Relaxed structures: Ca2Al3

In Ca2Al3, every Ca atom was replaced by Sr or Zr. Each began in the structure of Ca2Al3, and the atoms and the lattice relaxed within its symmetry.

Ca2Al3 (Fdd2), relaxed in optB86b-vdW (VASP):
{"group": "Fdd2", "cell": {"a": 10.201, "b": 15.519, "c": 6.075}, "sites": [["Al", "8a", 0, 0, 0.2128], ["Al", "16b", 0.0753, 0.1227, 0.5073], ["Ca", "16b", 0.0792, 0.1988, 0.002]]}

Ca2Al3 (Fdd2), relaxed in vdW-DF3-opt2 (Quantum ESPRESSO):
{"group": "Fdd2", "cell": {"a": 10.214, "b": 15.511, "c": 6.079}, "sites": [["Al", "8a", 0, 0, 0.2102], ["Al", "16b", 0.0749, 0.1224, 0.5081], ["Ca", "16b", 0.0788, 0.1986, 0.0025]]}

Ca2Al3 (Fdd2), relaxed in r2SCAN+D3(BJ)+SOC (our DFT code):
{"group": "Fdd2", "cell": {"a": 10.076, "b": 15.722, "c": 6.053}, "sites": [["Al", "8a", 0, 0, 0.2243], ["Al", "16b", 0.0765, 0.1239, 0.5043], ["Ca", "16b", 0.08, 0.2001, 0.9993]]}

Ca2Al3 (Fdd2), relaxed in HSE06 (our DFT code):
{"group": "Fdd2", "cell": {"a": 10.269, "b": 15.633, "c": 6.14}, "sites": [["Al", "8a", 0, 0, 0.2221], ["Al", "16b", 0.0768, 0.1237, 0.5049], ["Ca", "16b", 0.0804, 0.1989, 0.9998]]}

Ca2Al3 (Fdd2), relaxed in optB88-vdW (CP2K):
{"group": "Fdd2", "cell": {"a": 10.273, "b": 15.586, "c": 6.114}, "sites": [["Al", "8a", 0, 0, 0.2157], ["Al", "16b", 0.0757, 0.1232, 0.5069], ["Ca", "16b", 0.08, 0.1987, 0.001]]}

Sr2Al3 (Fdd2), relaxed in PBEsol (our DFT code):
{"group": "Fdd2", "cell": {"a": 10.43, "b": 16.299, "c": 6.363}, "sites": [["Al", "8a", 0, 0, 0.2395], ["Al", "16b", 0.0794, 0.1246, 0.4987], ["Sr", "16b", 0.0811, 0.2003, 0.9973]]}

Sr2Al3 (Fdd2), relaxed in optB86b-vdW (VASP):
{"group": "Fdd2", "cell": {"a": 10.544, "b": 16.266, "c": 6.399}, "sites": [["Al", "8a", 0, 0, 0.2355], ["Al", "16b", 0.0791, 0.1244, 0.4999], ["Sr", "16b", 0.0813, 0.1996, 0.9981]]}

Sr2Al3 (Fdd2), relaxed in vdW-DF3-opt2 (Quantum ESPRESSO):
{"group": "Fdd2", "cell": {"a": 10.555, "b": 16.267, "c": 6.396}, "sites": [["Al", "8a", 0, 0, 0.2333], ["Al", "16b", 0.0787, 0.1241, 0.5006], ["Sr", "16b", 0.0811, 0.1995, 0.9985]]}

Sr2Al3 (Fdd2), relaxed in r2SCAN+D3(BJ)+SOC (our DFT code):
{"group": "Fdd2", "cell": {"a": 10.434, "b": 16.42, "c": 6.404}, "sites": [["Al", "8a", 0, 0, 0.246], ["Al", "16b", 0.0803, 0.1254, 0.4973], ["Sr", "16b", 0.0817, 0.2006, 0.9955]]}

Sr2Al3 (Fdd2), relaxed in HSE06 (our DFT code):
{"group": "Fdd2", "cell": {"a": 10.595, "b": 16.347, "c": 6.476}, "sites": [["Al", "8a", 0, 0, 0.2444], ["Al", "16b", 0.0803, 0.1251, 0.4983], ["Sr", "16b", 0.0816, 0.1997, 0.9953]]}

Sr2Al3 (Fdd2), relaxed in optB88-vdW (CP2K):
{"group": "Fdd2", "cell": {"a": 10.679, "b": 16.272, "c": 6.451}, "sites": [["Al", "8a", 0, 0, 0.2364], ["Al", "16b", 0.0791, 0.1244, 0.5003], ["Sr", "16b", 0.0814, 0.199, 0.9973]]}

Zr2Al3 (Fdd2), relaxed in r2SCAN+D3(BJ)+SOC (our DFT code):
{"group": "Fdd2", "cell": {"a": 9.549, "b": 13.871, "c": 5.534}, "sites": [["Al", "8a", 0, 0, 0.1557], ["Al", "16b", 0.0689, 0.1156, 0.5229], ["Zr", "16b", 0.0686, 0.1974, 0.015]]}

Sr2Al3 (Fdd2), held on the lattice of Ca2Al3, relaxed in r2SCAN (our DFT code):
{"group": "Fdd2", "cell": {"a": 10.174, "b": 15.763, "c": 6.102}, "sites": [["Al", "8a", 0, 0, 0.2352], ["Al", "16b", 0.0795, 0.1245, 0.4996], ["Sr", "16b", 0.0825, 0.1999, 0.9986]]}

Sr2Al3 (Fdd2), held on the lattice of Ca2Al3, relaxed in PBEsol (our DFT code):
{"group": "Fdd2", "cell": {"a": 10.131, "b": 15.533, "c": 6.051}, "sites": [["Al", "8a", 0, 0, 0.2266], ["Al", "16b", 0.0782, 0.1233, 0.5019], ["Sr", "16b", 0.0811, 0.1992, 0.0006]]}

Sr2Al3 (Fdd2), held on the lattice of Ca2Al3, relaxed in r2SCAN+D3(BJ)+SOC (our DFT code):
{"group": "Fdd2", "cell": {"a": 10.076, "b": 15.722, "c": 6.053}, "sites": [["Al", "8a", 0, 0, 0.2343], ["Al", "16b", 0.0793, 0.1244, 0.4996], ["Sr", "16b", 0.0824, 0.2003, 0.999]]}

Sr2Al3 (Fdd2), held on the lattice of Ca2Al3, relaxed in HSE06 (our DFT code):
{"group": "Fdd2", "cell": {"a": 10.269, "b": 15.635, "c": 6.139}, "sites": [["Al", "8a", 0, 0, 0.2318], ["Al", "16b", 0.0792, 0.1241, 0.5009], ["Sr", "16b", 0.0823, 0.1989, 0.9989]]}
